Relaxed structures: Mg3Y3PtCu2

Hydrostatic pressure was applied to Mg3Y3PtCu2. The atoms and the lattice relaxed at each pressure.

Mg3Y3PtCu2 (P-62m), relaxed in PBEsol (VASP):
{"group": "P-62m", "cell": {"a": 7.285, "c": 4.08}, "sites": [["Cu", "2d", "1/3", "2/3", 0.5], ["Mg", "3g", 0, 0.2446, 0.5], ["Pt", "1a", 0, 0, 0], ["Y", "3f", 0, 0.5914, 0]]}

Mg3Y3PtCu2 (P-62m), relaxed in OFR2 (VASP):
{"group": "P-62m", "cell": {"a": 7.286, "c": 4.088}, "sites": [["Cu", "2d", "1/3", "2/3", 0.5], ["Mg", "3g", 0, 0.2437, 0.5], ["Pt", "1a", 0, 0, 0], ["Y", "3f", 0, 0.5916, 0]]}

Mg3Y3PtCu2 (P-62m), relaxed in LDA (SIESTA):
{"group": "P-62m", "cell": {"a": 7.188, "c": 4.029}, "sites": [["Cu", "2d", "1/3", "2/3", 0.5], ["Mg", "3g", 0, 0.246, 0.5], ["Pt", "1a", 0, 0, 0], ["Y", "3f", 0, 0.5893, 0]]}

Mg3Y3PtCu2 (P-62m), at 2 GPa, relaxed in r2SCAN (VASP):
{"group": "P-62m", "cell": {"a": 7.283, "c": 4.084}, "sites": [["Cu", "2d", "1/3", "2/3", 0.5], ["Mg", "3g", 0, 0.2429, 0.5], ["Pt", "1a", 0, 0, 0], ["Y", "3f", 0, 0.5905, 0]]}

Mg3Y3PtCu2 (P-62m), at 2 GPa, relaxed in PBEsol (VASP):
{"group": "P-62m", "cell": {"a": 7.22, "c": 4.044}, "sites": [["Cu", "2d", "1/3", "2/3", 0.5], ["Mg", "3g", 0, 0.245, 0.5], ["Pt", "1a", 0, 0, 0], ["Y", "3f", 0, 0.5901, 0]]}

Mg3Y3PtCu2 (P-62m), at 2 GPa, relaxed in OFR2 (VASP):
{"group": "P-62m", "cell": {"a": 7.223, "c": 4.051}, "sites": [["Cu", "2d", "1/3", "2/3", 0.5], ["Mg", "3g", 0, 0.2441, 0.5], ["Pt", "1a", 0, 0, 0], ["Y", "3f", 0, 0.5904, 0]]}

Mg3Y3PtCu2 (P-62m), at 2 GPa, relaxed in LDA (SIESTA):
{"group": "P-62m", "cell": {"a": 7.133, "c": 3.999}, "sites": [["Cu", "2d", "1/3", "2/3", 0.5], ["Mg", "3g", 0, 0.2463, 0.5], ["Pt", "1a", 0, 0, 0], ["Y", "3f", 0, 0.5883, 0]]}

Mg3Y3PtCu2 (P-62m), at 4 GPa, relaxed in r2SCAN (VASP):
{"group": "P-62m", "cell": {"a": 7.223, "c": 4.051}, "sites": [["Cu", "2d", "1/3", "2/3", 0.5], ["Mg", "3g", 0, 0.2433, 0.5], ["Pt", "1a", 0, 0, 0], ["Y", "3f", 0, 0.5893, 0]]}

Mg3Y3PtCu2 (P-62m), at 4 GPa, relaxed in PBEsol (VASP):
{"group": "P-62m", "cell": {"a": 7.161, "c": 4.014}, "sites": [["Cu", "2d", "1/3", "2/3", 0.5], ["Mg", "3g", 0, 0.2454, 0.5], ["Pt", "1a", 0, 0, 0], ["Y", "3f", 0, 0.589, 0]]}

Mg3Y3PtCu2 (P-62m), at 4 GPa, relaxed in OFR2 (VASP):
{"group": "P-62m", "cell": {"a": 7.164, "c": 4.021}, "sites": [["Cu", "2d", "1/3", "2/3", 0.5], ["Mg", "3g", 0, 0.2444, 0.5], ["Pt", "1a", 0, 0, 0], ["Y", "3f", 0, 0.5892, 0]]}

Mg3Y3PtCu2 (P-62m), at 4 GPa, relaxed in LDA (SIESTA):
{"group": "P-62m", "cell": {"a": 7.086, "c": 3.967}, "sites": [["Cu", "2d", "1/3", "2/3", 0.5], ["Mg", "3g", 0, 0.2467, 0.5], ["Pt", "1a", 0, 0, 0], ["Y", "3f", 0, 0.5873, 0]]}

Mg3Y3PtCu2 (P-62m), at 8 GPa, relaxed in r2SCAN (VASP):
{"group": "P-62m", "cell": {"a": 7.119, "c": 3.994}, "sites": [["Cu", "2d", "1/3", "2/3", 0.5], ["Mg", "3g", 0, 0.244, 0.5], ["Pt", "1a", 0, 0, 0], ["Y", "3f", 0, 0.5873, 0]]}

Mg3Y3PtCu2 (P-62m), at 8 GPa, relaxed in PBEsol (VASP):
{"group": "P-62m", "cell": {"a": 7.058, "c": 3.959}, "sites": [["Cu", "2d", "1/3", "2/3", 0.5], ["Mg", "3g", 0, 0.2461, 0.5], ["Pt", "1a", 0, 0, 0], ["Y", "3f", 0, 0.5871, 0]]}

Mg3Y3PtCu2 (P-62m), at 8 GPa, relaxed in OFR2 (VASP):
{"group": "P-62m", "cell": {"a": 7.059, "c": 3.97}, "sites": [["Cu", "2d", "1/3", "2/3", 0.5], ["Mg", "3g", 0, 0.2449, 0.5], ["Pt", "1a", 0, 0, 0], ["Y", "3f", 0, 0.5872, 0]]}

Mg3Y3PtCu2 (P-62m), at 8 GPa, relaxed in LDA (SIESTA):
{"group": "P-62m", "cell": {"a": 6.999, "c": 3.915}, "sites": [["Cu", "2d", "1/3", "2/3", 0.5], ["Mg", "3g", 0, 0.2473, 0.5], ["Pt", "1a", 0, 0, 0], ["Y", "3f", 0, 0.5858, 0]]}
